Relaxed structures: Hf2MoWFe8

In Hf2MoWFe8, every Hf atom was replaced by Ti, Zr or Nb. Each began in the structure of Hf2MoWFe8, and the atoms and the lattice relaxed within its symmetry.

Nb2MoWFe8 (P3m1), held on the lattice of Hf2MoWFe8, spin-polarized, relaxed in PBEsol (doubtful):
{"group": "P3m1", "cell": {"a": 4.705, "c": 7.789}, "sites": [["Fe", "1b", "1/3", "2/3", 0.4999], ["Fe", "1b", "1/3", "2/3", 0.9992], ["Fe", "3d", 0.1625, 0.3249, 0.2483], ["Fe", "3d", 0.5045, 0.0089, 0.7493], ["Mo", "1a", 0, 0, 0.5709], ["Nb", "1a", 0, 0, 0.9327], ["Nb", "1c", "2/3", "1/3", 0.4338], ["W", "1c", "2/3", "1/3", 0.0708]]}
